Ca2C3 (C2/m)

Ca2C3 was built from Mg2C3 (C2/m) by replacing Mg by Ca.

We optimised the atoms and lattice with plane-wave r2SCAN in our DFT code, keeping the symmetry. We then ran RPA@r2SCAN (VASP) on the result. For comparison we relaxed it with the hybrid HSE06 (our DFT code) and PBEsol (our DFT code).

Computing times, on virtual CPUs of a shared AMD EPYC server
Method | k-points | One run
r2SCAN (our DFT code) | 11×11×7 | 64 s on 1 CPU
PBEsol (our DFT code) | 11×11×7 | 38 s on 1 CPU
r2SCAN+SOC (our DFT code) | 11×11×7 | 2.3 min on 2 CPUs
HSE06 (our DFT code) | 10×10×7 | 51 s on 4 CPUs
RPA@r2SCAN (VASP) | n/a | not given
One run is the wall time to compute the 5-atom cell from scratch, at fixed geometry with those k-points, plus any analysis of its bands, orbitals and charges, which differs between methods. The RPA's time for a cell covers about twenty starts of its program, on the primitive cell and several k-meshes, which count as one run.

The formation energy's elemental references include diamond-cubic C. The RPA's numerical error is about 5 meV per atom in a crystal with a clear gap and 15 in one without, or at times three times that, so it doesn't resolve smaller differences.

The crystal is monoclinic (C2/m). Its primitive cell in fractional coordinates:
a, b, c = 3.77, 3.77, 5.293 Å; α, β, γ = 100.22°, 100.22°, 88.92°
C 0 0 0
C 0.1827 0.1827 0.2217
C 0.8173 0.8173 0.7783
Ca 0.3123 0.3123 0.7176
Ca 0.6877 0.6877 0.2824

At 0 K, r2SCAN finds no imaginary vibration at the zone centre.

Property | Method and value
Band gap (eV) | r2SCAN gives 1.32, HSE06 gives 1.78, PBEsol gives 1.01
Formation energy (eV/atom) | r2SCAN gives −0.348, HSE06 gives −0.171, PBEsol gives −0.170, RPA@r2SCAN gives −0.233
Volume per atom (Å³) | r2SCAN gives 14.57, HSE06 gives 14.60, PBEsol gives 14.22
Bulk modulus (GPa) | PBEsol gives 86
Harmonic-mean electron mass (m_e) | HSE06 gives 0.512
Harmonic-mean hole mass (m_e) | r2SCAN gives 0.89, HSE06 gives 0.87, PBEsol gives 0.83
Shear modulus (GPa) | PBEsol gives 43
Debye temperature from elasticity (K) | PBEsol gives 547

In r2SCAN the gap is indirect; the valence edge is mainly C p; the conduction edge is mainly Ca d and C p. The machine-learned potential PET-OMat-S has no result, as it relaxes the parent to another structure. The cohesive energies that follow leave out zero-point motion and spin-orbit coupling. Auxiliary-field quantum Monte Carlo (AFQMC, in our DFT code with VASP) gives a cohesive energy of 5.43 ± 0.05 eV/atom at the r2SCAN geometry, while PBEsol gives 5.98, r2SCAN gives 5.68, Hartree-Fock gives 3.65 and the RPA on Hartree-Fock's orbitals gives 5.13.